Relaxed structures: TaSi2

In TaSi2, one Ta atom in 9 was replaced by Li, Co or Lu. All runs used one cell of 27 atoms, in which the atoms and the lattice relaxed.

Li substituting for Ta in TaSi2 (P3212), 1 in 9, relaxed in r2SCAN:
27
Lattice="2.3695 -4.1328 -6.5962 -4.745 0 -6.5984 2.3695 4.1328 -6.5962" pbc="T T T"
Si -1.132 -0.671 -15.391
Si 1.126 0.654 -15.384
Ta -1.193 2.061 -15.405
Si -2.359 -2.831 -13.176
Si -0.004 -1.29 -13.194
Ta 2.381 0.007 -13.183
Si -0.004 1.286 -13.194
Ta -1.169 -2.069 -10.981
Si 1.124 -0.671 -10.996
Si -1.134 0.654 -11.004
Si 3.615 0.674 -10.994
Ta 1.185 2.061 -10.983
Si -1.158 3.473 -10.998
Ta 1.188 -2.064 -8.774
Si -1.22 -0.66 -8.793
Si -3.544 0.659 -8.783
Si 1.122 0.674 -8.796
Ta -1.208 2.064 -8.81
Si 1.227 3.47 -8.792
Si -0.006 -1.296 -6.575
Li -2.373 0.002 -6.598
Ta 2.356 0.007 -6.607
Si -0.019 1.302 -6.615
Si 2.373 2.837 -6.618
Si 1.14 -0.663 -4.401
Si -1.203 0.659 -4.413
Ta 1.18 2.069 -4.419

Li substituting for Ta in TaSi2 (P3212), 1 in 9, relaxed in PBEsol:
27
Lattice="2.3622 -4.118 -6.5901 -4.7284 0 -6.5915 2.3622 4.118 -6.5901" pbc="T T T"
Si -1.133 -0.671 -15.376
Si 1.129 0.655 -15.37
Ta -1.187 2.055 -15.388
Si -2.35 -2.808 -13.164
Si -0.003 -1.296 -13.181
Ta 2.376 0.006 -13.171
Si -0.003 1.292 -13.181
Ta -1.165 -2.062 -10.971
Si 1.128 -0.671 -10.986
Si -1.134 0.655 -10.993
Si 3.598 0.673 -10.983
Ta 1.182 2.055 -10.974
Si -1.154 3.458 -10.992
Ta 1.184 -2.057 -8.766
Si -1.214 -0.66 -8.78
Si -3.532 0.66 -8.771
Si 1.125 0.673 -8.788
Ta -1.202 2.056 -8.801
Si 1.221 3.456 -8.785
Si -0.005 -1.305 -6.571
Li -2.365 0.002 -6.591
Ta 2.347 0.006 -6.6
Si -0.017 1.31 -6.609
Si 2.366 2.813 -6.61
Si 1.14 -0.663 -4.396
Si -1.198 0.66 -4.411
Ta 1.177 2.061 -4.414

Li substituting for Ta in TaSi2 (P3212), 1 in 9, relaxed in r2SCAN+rVV10:
27
Lattice="2.365 -4.1248 -6.588 -4.7353 0 -6.5898 2.365 4.1248 -6.588" pbc="T T T"
Si -1.13 -0.67 -15.372
Si 1.125 0.653 -15.365
Ta -1.19 2.057 -15.385
Si -2.353 -2.824 -13.159
Si -0.004 -1.29 -13.177
Ta 2.377 0.007 -13.166
Si -0.004 1.286 -13.177
Ta -1.168 -2.064 -10.967
Si 1.123 -0.67 -10.982
Si -1.132 0.653 -10.99
Si 3.607 0.672 -10.98
Ta 1.183 2.057 -10.969
Si -1.155 3.467 -10.987
Ta 1.186 -2.06 -8.763
Si -1.217 -0.658 -8.779
Si -3.537 0.658 -8.77
Si 1.121 0.672 -8.785
Ta -1.204 2.061 -8.799
Si 1.225 3.463 -8.781
Si -0.007 -1.295 -6.568
Li -2.369 0.002 -6.589
Ta 2.351 0.007 -6.598
Si -0.019 1.301 -6.607
Si 2.37 2.83 -6.609
Si 1.138 -0.662 -4.396
Si -1.201 0.658 -4.409
Ta 1.178 2.064 -4.413

Li substituting for Ta in TaSi2 (P3212), 1 in 9, relaxed in HSE06:
27
Lattice="2.3667 -4.1332 -6.5857 -4.7439 0 -6.5895 2.3667 4.1332 -6.5857" pbc="T T T"
Si -1.135 -0.672 -15.37
Si 1.122 0.653 -15.362
Ta -1.197 2.061 -15.382
Si -2.359 -2.833 -13.155
Si -0.007 -1.293 -13.174
Ta 2.377 0.008 -13.161
Si -0.007 1.289 -13.174
Ta -1.168 -2.07 -10.963
Si 1.121 -0.672 -10.978
Si -1.136 0.653 -10.986
Si 3.609 0.675 -10.975
Ta 1.183 2.061 -10.965
Si -1.154 3.472 -10.98
Ta 1.185 -2.064 -8.759
Si -1.227 -0.661 -8.782
Si -3.541 0.661 -8.769
Si 1.121 0.675 -8.783
Ta -1.213 2.063 -8.799
Si 1.221 3.469 -8.78
Si -0.007 -1.293 -6.563
Li -2.374 0.003 -6.588
Ta 2.353 0.008 -6.597
Si -0.022 1.3 -6.607
Si 2.37 2.84 -6.61
Si 1.142 -0.664 -4.393
Si -1.206 0.661 -4.408
Ta 1.178 2.069 -4.414

Co substituting for Ta in TaSi2 (P3212), 1 in 9, relaxed in r2SCAN:
27
Lattice="2.3545 -4.1213 -6.5614 -4.7036 0 -6.5595 2.3545 4.1213 -6.5614" pbc="T T T"
Si -1.117 -0.677 -15.309
Si 1.129 0.661 -15.297
Ta -1.178 2.065 -15.309
Si -2.31 -2.815 -13.101
Si 0.004 -1.282 -13.122
Ta 2.38 0.002 -13.112
Si 0.004 1.279 -13.122
Si -2.323 2.815 -13.135
Si -1.156 3.485 -10.975
Ta -1.163 -2.068 -10.923
Si 1.125 -0.677 -10.934
Si -1.122 0.661 -10.947
Si 3.602 0.667 -10.932
Ta 1.186 2.065 -10.934
Si 1.109 0.667 -8.752
Ta -1.185 2.053 -8.759
Ta 1.184 -2.063 -8.709
Si -1.191 -0.636 -8.706
Si -3.516 0.64 -8.718
Si 1.24 3.464 -8.742
Co -2.351 0.013 -6.56
Ta 2.331 0.002 -6.572
Si -0.038 1.307 -6.581
Si -0.025 -1.306 -6.547
Si 1.117 -0.657 -4.381
Si -1.186 0.64 -4.403
Ta 1.172 2.058 -4.413

Co substituting for Ta in TaSi2 (P3212), 1 in 9, relaxed in PBEsol:
27
Lattice="2.3483 -4.1059 -6.5594 -4.6903 0 -6.5571 2.3483 4.1059 -6.5594" pbc="T T T"
Si -1.119 -0.677 -15.304
Si 1.131 0.661 -15.292
Ta -1.176 2.057 -15.307
Si -2.304 -2.795 -13.096
Si 0.004 -1.291 -13.117
Ta 2.373 0.002 -13.108
Si 0.004 1.29 -13.117
Si -2.317 2.795 -13.131
Si -1.151 3.468 -10.974
Ta -1.161 -2.059 -10.917
Si 1.127 -0.677 -10.93
Si -1.123 0.661 -10.943
Si 3.586 0.667 -10.929
Ta 1.184 2.057 -10.928
Ta -1.179 2.047 -8.759
Ta 1.182 -2.055 -8.707
Si -1.189 -0.638 -8.701
Si -3.505 0.642 -8.712
Si 1.113 0.667 -8.749
Si 1.231 3.449 -8.74
Co -2.344 0.008 -6.558
Ta 2.325 0.002 -6.57
Si -0.036 1.311 -6.579
Si -0.023 -1.311 -6.544
Si 1.119 -0.657 -4.379
Si -1.184 0.642 -4.404
Ta 1.169 2.051 -4.411

Co substituting for Ta in TaSi2 (P3212), 1 in 9, relaxed in r2SCAN+rVV10:
27
Lattice="2.3498 -4.1124 -6.5541 -4.6945 0 -6.5523 2.3498 4.1124 -6.5541" pbc="T T T"
Si -1.116 -0.675 -15.292
Si 1.127 0.659 -15.28
Ta -1.176 2.06 -15.293
Si -2.305 -2.808 -13.087
Si 0.003 -1.282 -13.107
Ta 2.375 0.002 -13.098
Si 0.003 1.28 -13.107
Si -2.318 2.808 -13.12
Si -1.154 3.477 -10.964
Ta -1.161 -2.063 -10.91
Si 1.123 -0.675 -10.922
Si -1.12 0.659 -10.934
Si 3.594 0.665 -10.92
Ta 1.183 2.06 -10.921
Ta 1.182 -2.058 -8.7
Si -1.189 -0.635 -8.696
Si -3.509 0.64 -8.707
Si 1.108 0.665 -8.742
Ta -1.182 2.049 -8.75
Si 1.236 3.456 -8.732
Co -2.346 0.012 -6.553
Ta 2.327 0.002 -6.564
Si -0.038 1.305 -6.573
Si -0.025 -1.304 -6.539
Si 1.115 -0.656 -4.376
Si -1.183 0.64 -4.398
Ta 1.17 2.054 -4.408

Co substituting for Ta in TaSi2 (P3212), 1 in 9, relaxed in HSE06:
27
Lattice="2.3547 -4.1237 -6.545 -4.7072 0 -6.5442 2.3547 4.1237 -6.545" pbc="T T T"
Si -1.122 -0.675 -15.274
Si 1.129 0.658 -15.258
Ta -1.177 2.073 -15.263
Si -2.319 -2.816 -13.067
Si 0.001 -1.275 -13.09
Ta 2.381 0.003 -13.078
Si 0.001 1.27 -13.09
Si -2.334 2.817 -13.105
Ta -1.159 -2.079 -10.902
Si 1.125 -0.675 -10.905
Si -1.126 0.658 -10.921
Si 3.6 0.672 -10.899
Ta 1.18 2.073 -10.916
Si -1.162 3.485 -10.945
Ta 1.185 -2.063 -8.687
Si -1.19 -0.639 -8.689
Si -3.522 0.641 -8.699
Si 1.11 0.672 -8.735
Ta -1.193 2.045 -8.733
Si 1.236 3.462 -8.723
Ta 2.329 0.003 -6.557
Si -0.033 1.308 -6.567
Si -0.018 -1.306 -6.529
Co -2.353 0.015 -6.545
Si 1.119 -0.661 -4.367
Si -1.185 0.641 -4.39
Ta 1.171 2.061 -4.403

Lu substituting for Ta in TaSi2 (P3212), 1 in 9, relaxed in r2SCAN:
27
Lattice="2.4056 -4.1558 -6.6151 -4.8087 0 -6.6142 2.4056 4.1558 -6.6151" pbc="T T T"
Si -1.144 -0.659 -15.433
Si 1.15 0.661 -15.43
Ta -1.194 2.08 -15.429
Si 0.002 -1.28 -13.23
Ta 2.409 0.003 -13.223
Si 0.002 1.277 -13.23
Ta -1.185 -2.089 -11.03
Si 1.148 -0.659 -11.026
Si -1.147 0.661 -11.029
Si 3.654 0.673 -11.016
Ta 1.197 2.08 -11.03
Si -1.256 3.477 -10.973
Si -1.146 -0.679 -8.871
Si -3.659 0.674 -8.864
Ta 1.212 -2.068 -8.821
Si 1.159 0.673 -8.829
Ta -1.217 2.067 -8.814
Si 1.243 3.487 -8.821
Si 2.366 -2.836 -6.604
Si 0.044 -1.321 -6.601
Lu -2.404 -0.007 -6.614
Ta 2.403 0.003 -6.622
Si 0.041 1.32 -6.626
Si 2.362 2.835 -6.629
Si 1.163 -0.669 -4.409
Si -1.149 0.674 -4.365
Ta 1.195 2.088 -4.409

Lu substituting for Ta in TaSi2 (P3212), 1 in 9, relaxed in PBEsol:
27
Lattice="2.3949 -4.1397 -6.6084 -4.7874 0 -6.6076 2.3949 4.1397 -6.6084" pbc="T T T"
Si -1.146 -0.661 -15.417
Si 1.151 0.662 -15.414
Ta -1.19 2.072 -15.415
Si 0.002 -1.285 -13.216
Ta 2.399 0.003 -13.211
Si 0.002 1.283 -13.216
Ta -1.181 -2.08 -11.018
Si 1.149 -0.661 -11.016
Si -1.148 0.662 -11.018
Si 3.632 0.672 -11.007
Ta 1.193 2.072 -11.018
Si -1.243 3.462 -10.967
Si -1.149 -0.677 -8.857
Si -3.635 0.673 -8.851
Ta 1.205 -2.061 -8.812
Si 1.158 0.672 -8.818
Ta -1.21 2.06 -8.806
Si 1.233 3.471 -8.811
Si 2.361 -2.815 -6.599
Si 0.037 -1.324 -6.597
Lu -2.393 -0.006 -6.608
Ta 2.391 0.003 -6.614
Si 0.034 1.324 -6.617
Si 2.358 2.815 -6.62
Si 1.162 -0.669 -4.406
Si -1.151 0.673 -4.364
Ta 1.191 2.079 -4.405

Lu substituting for Ta in TaSi2 (P3212), 1 in 9, relaxed in r2SCAN+rVV10:
27
Lattice="2.4004 -4.1469 -6.6067 -4.7984 0 -6.6058 2.4004 4.1469 -6.6067" pbc="T T T"
Si -1.143 -0.658 -15.413
Si 1.148 0.66 -15.41
Ta -1.192 2.076 -15.41
Si 0.002 -1.279 -13.213
Ta 2.404 0.003 -13.207
Si 0.002 1.276 -13.213
Ta -1.183 -2.084 -11.015
Si 1.146 -0.658 -11.012
Si -1.145 0.66 -11.015
Si 3.645 0.672 -11.002
Ta 1.195 2.076 -11.016
Si -1.253 3.47 -10.961
Si -1.145 -0.677 -8.858
Si -3.65 0.672 -8.851
Ta 1.209 -2.064 -8.81
Si 1.157 0.672 -8.818
Ta -1.214 2.063 -8.804
Si 1.24 3.479 -8.809
Si 2.362 -2.829 -6.596
Si 0.042 -1.319 -6.593
Lu -2.399 -0.006 -6.606
Ta 2.398 0.003 -6.613
Si 0.039 1.318 -6.617
Si 2.359 2.828 -6.62
Si 1.161 -0.668 -4.404
Si -1.147 0.672 -4.361
Ta 1.193 2.083 -4.403

Lu substituting for Ta in TaSi2 (P3212), 1 in 9, relaxed in HSE06:
27
Lattice="2.4067 -4.1575 -6.6081 -4.8099 0 -6.6069 2.4067 4.1575 -6.6081" pbc="T T T"
Si -1.146 -0.661 -15.417
Si 1.153 0.662 -15.414
Ta -1.192 2.081 -15.412
Si 0.002 -1.279 -13.215
Ta 2.411 0.003 -13.207
Si 0.002 1.275 -13.215
Ta -1.181 -2.091 -11.018
Si 1.15 -0.661 -11.013
Si -1.148 0.662 -11.017
Si 3.654 0.675 -11.002
Ta 1.197 2.081 -11.019
Si -1.254 3.477 -10.955
Si -1.148 -0.681 -8.868
Si -3.655 0.676 -8.86
Ta 1.215 -2.067 -8.811
Si 1.161 0.675 -8.822
Ta -1.221 2.066 -8.805
Si 1.241 3.487 -8.812
Si 2.365 -2.836 -6.595
Si 0.048 -1.321 -6.592
Lu -2.404 -0.009 -6.607
Ta 2.403 0.003 -6.617
Si 0.043 1.321 -6.62
Si 2.36 2.836 -6.624
Si 1.167 -0.671 -4.404
Si -1.153 0.676 -4.354
Ta 1.193 2.091 -4.405
